Relaxed structures: MnNiP

Biaxial strain was applied to MnNiP in the (0001) plane. Positive strain is tensile. Indices refer to the conventional cell of the ordered crystal (P-62m). The atoms and the rest of the lattice relaxed, so that the only stress is the imposed one.

MnNiP (P-62m), spin-polarized, relaxed in LDA (GPAW):
{"group": "P-62m", "cell": {"a": 5.723, "c": 3.376}, "sites": [["Mn", "3f", 0, 0.6001, 0], ["Ni", "3g", 0, 0.257, 0.5], ["P", "1a", 0, 0, 0], ["P", "2d", "1/3", "2/3", 0.5]]}

MnNiP (P-62m), spin-polarized, relaxed in TPSS (VASP):
{"group": "P-62m", "cell": {"a": 5.815, "c": 3.418}, "sites": [["Mn", "3f", 0, 0.5994, 0], ["Ni", "3g", 0, 0.2561, 0.5], ["P", "1a", 0, 0, 0], ["P", "2d", "1/3", "2/3", 0.5]]}

MnNiP (P-62m), -1.5% biaxial strain in the (0001) plane, spin-polarized, relaxed in LDA (GPAW):
{"group": "P-62m", "cell": {"a": 5.637, "c": 3.431}, "sites": [["Mn", "3f", 0, 0.598, 0], ["Ni", "3g", 0, 0.2553, 0.5], ["P", "1a", 0, 0, 0], ["P", "2d", "1/3", "2/3", 0.5]]}

MnNiP (P-62m), +1.5% biaxial strain in the (0001) plane, spin-polarized, relaxed in LDA (GPAW):
{"group": "P-62m", "cell": {"a": 5.809, "c": 3.319}, "sites": [["Mn", "3f", 0, 0.6018, 0], ["Ni", "3g", 0, 0.259, 0.5], ["P", "1a", 0, 0, 0], ["P", "2d", "1/3", "2/3", 0.5]]}

MnNiP (P-62m), +3% biaxial strain in the (0001) plane, spin-polarized, relaxed in LDA (GPAW):
{"group": "P-62m", "cell": {"a": 5.895, "c": 3.26}, "sites": [["Mn", "3f", 0, 0.6034, 0], ["Ni", "3g", 0, 0.2613, 0.5], ["P", "1a", 0, 0, 0], ["P", "2d", "1/3", "2/3", 0.5]]}

MnNiP (P-62m), +3% biaxial strain in the (0001) plane, spin-polarized, relaxed in TPSS (VASP):
{"group": "P-62m", "cell": {"a": 5.989, "c": 3.301}, "sites": [["Mn", "3f", 0, 0.6022, 0], ["Ni", "3g", 0, 0.2602, 0.5], ["P", "1a", 0, 0, 0], ["P", "2d", "1/3", "2/3", 0.5]]}

MnNiP (P-62m), +3% biaxial strain in the (0001) plane, other dimensions held, spin-polarized, relaxed in LDA (GPAW):
{"group": "P-62m", "cell": {"a": 5.895, "c": 3.376}, "sites": [["Mn", "3f", 0, 0.6039, 0], ["Ni", "3g", 0, 0.2603, 0.5], ["P", "1a", 0, 0, 0], ["P", "2d", "1/3", "2/3", 0.5]]}
